Crystal record: TaNbW2C3 (R3m)

The starting structure is that of Ta4C3 (R3m), with 1/2 of the Ta replaced by W and 1/4 of the Ta replaced by Nb in one ordered arrangement.

We optimised the atoms and lattice with plane-wave r2SCAN, keeping the symmetry. For comparison we relaxed it with the hybrid HSE06.

Computing times, on virtual CPUs of a shared AMD EPYC server
Method | k-points | One run
r2SCAN | 14×14×14 | 3 min on 1 CPU
r2SCAN+SOC | 14×14×14 | 5 min on 16 CPUs
HSE06 | 11×11×11 | 2.4 min on 12 CPUs
PBEsol+DMFT (w2dynamics) | 12×12×12 | not given
One run is the wall time to compute the 7-atom cell from scratch, at fixed geometry with those k-points, plus any analysis of its bands, orbitals and charges, which differs between methods. DMFT's k-points and times are for primitive cells, which can have fewer atoms, and one run covers its bands and all the iterations of its loop.

The formation energy's elemental references include diamond-cubic C. The resistivity is only the part that phonons cause in a perfect, ordered crystal, by the Boltzmann equation with harmonic phonons and no thermal expansion. In tests, half of 74 compounds measured 1.1 to 2 times r2SCAN's value, or 1.2 to 2.1 times PBEsol's, in part from their defects. A quarter measured more, carbides often several times as much, and a few about a third less than was computed. Spin-orbit coupling is left out, and can matter with Ta or W: in tests with Ta, W, Re, Ir and Pt, leaving it out put the resistivity 4 to 36% low. With a mean free path under about 3 nm a real metal's resistivity begins to saturate. That is left out, and may be why PBEsol puts titanium's and vanadium's about 25% high. Vanadium's is 60% high in r2SCAN, which makes its coupling too strong. The mean over directions is the inverse of the mean conductivity, and is near a polycrystal's value. HSE06 tends to make a metal's bands too wide and its moments too large, so a GGA is often nearer to measurement.

The crystal is trigonal (R3m). Its primitive cell in fractional coordinates:
a, b, c = 3.078, 3.078, 10.217 Å; α, β, γ = 98.66°, 98.66°, 60°
C 0.4973 0.4973 0.4918
C 0.0055 0.0055 0.0164
C 0.9136 0.9136 0.7408
Nb 0.7906 0.7906 0.3717
Ta 0.6269 0.6269 0.8807
W 0.3762 0.3762 0.1285
W 0.205 0.205 0.6151

Property | Method and value
Formation energy (eV/atom) | r2SCAN gives −0.252, HSE06 gives −0.242
Volume per atom (Å³) | r2SCAN gives 11.80, HSE06 gives 11.65
Resistivity from phonons at 300 K (mean over directions), in μΩ cm | r2SCAN gives 52.3

It has no band gap in r2SCAN, and the states at the Fermi level are mainly W d and Ta d. It has none in HSE06 either. Dynamical mean-field theory (PBEsol+DMFT in w2dynamics; U = 3 eV and J = 0.48 eV on Nb d) describes the paramagnet at 600 K. Such results depend on U and J. The paramagnet is a Fermi liquid. It has a mass enhancement of 1.0 and no large unscreened d moment.

At 0 K, r2SCAN finds no imaginary vibration in a supercell of 875 atoms, though the machine-learned potential PET-MAD-S 1.6 finds it unstable, with imaginary vibration in a supercell of 28 atoms (down to 103i cm⁻¹).